Relaxed structures: Zr2VS4Te2

In Zr2VS4Te2, every Zr atom was replaced by Sn or Hf. Each began in the structure of Zr2VS4Te2, and the atoms and the lattice relaxed within its symmetry.

Zr2VS4Te2 (Cm), spin-polarized, relaxed in rev-vdW-DF2 (VASP):
{"group": "Cm", "cell": {"a": 13.991, "b": 3.6, "c": 9.348, "beta": 111.55}, "sites": [["S", "2a", 0.1944, 0, 0.1807], ["S", "2a", 0.3134, 0.5, 0.8412], ["S", "2a", 0.3474, 0.5, 0.4752], ["S", "2a", 0.4775, 0, 0.1844], ["Te", "2a", 0.056, 0.5, 0.8092], ["Te", "2a", 0.1117, 0, 0.5097], ["V", "2a", 0.166, 0.5, 0.3259], ["Zr", "2a", 0.0027, 0, 0.0173], ["Zr", "2a", 0.3309, 0, 0.6564]]}

Zr2VS4Te2 (Cm), spin-polarized, relaxed in r2SCAN+D3(BJ) (GPAW):
{"group": "Cm", "cell": {"a": 14.07, "b": 3.622, "c": 9.377, "beta": 110.89}, "sites": [["S", "2a", 0.191, 0, 0.1769], ["S", "2a", 0.3155, 0.5, 0.8405], ["S", "2a", 0.3465, 0.5, 0.4768], ["S", "2a", 0.478, 0, 0.1832], ["Te", "2a", 0.0534, 0.5, 0.81], ["Te", "2a", 0.1146, 0, 0.5114], ["V", "2a", 0.1679, 0.5, 0.3255], ["Zr", "2a", 0.0016, 0, 0.0188], ["Zr", "2a", 0.3316, 0, 0.657]]}

Sn2VS4Te2 (Cm), relaxed in r2SCAN+D3(BJ) (GPAW):
{"group": "Cm", "cell": {"a": 13.636, "b": 3.656, "c": 9.29, "beta": 105.89}, "sites": [["S", "2a", 0.0065, 0.5, 0.7982], ["S", "2a", 0.1655, 0, 0.5272], ["S", "2a", 0.1908, 0, 0.1276], ["S", "2a", 0.3012, 0.5, 0.8378], ["Sn", "2a", 0.1784, 0.5, 0.3195], ["Sn", "2a", 0.4991, 0.5, 0.9842], ["Te", "2a", 0.384, 0.5, 0.5091], ["Te", "2a", 0.4578, 0, 0.2066], ["V", "2a", 0.3167, 0, 0.6899]]}

Hf2VS4Te2 (Cm), spin-polarized, relaxed in r2SCAN+D3(BJ) (GPAW):
{"group": "Cm", "cell": {"a": 14.216, "b": 3.559, "c": 9.643, "beta": 112.55}, "sites": [["Hf", "2a", 0.0032, 0, 0.0179], ["Hf", "2a", 0.3321, 0, 0.6586], ["S", "2a", 0.1909, 0, 0.1796], ["S", "2a", 0.3177, 0.5, 0.8372], ["S", "2a", 0.3457, 0.5, 0.4841], ["S", "2a", 0.4765, 0, 0.1738], ["Te", "2a", 0.0536, 0.5, 0.8149], ["Te", "2a", 0.1143, 0, 0.5095], ["V", "2a", 0.166, 0.5, 0.3243]]}
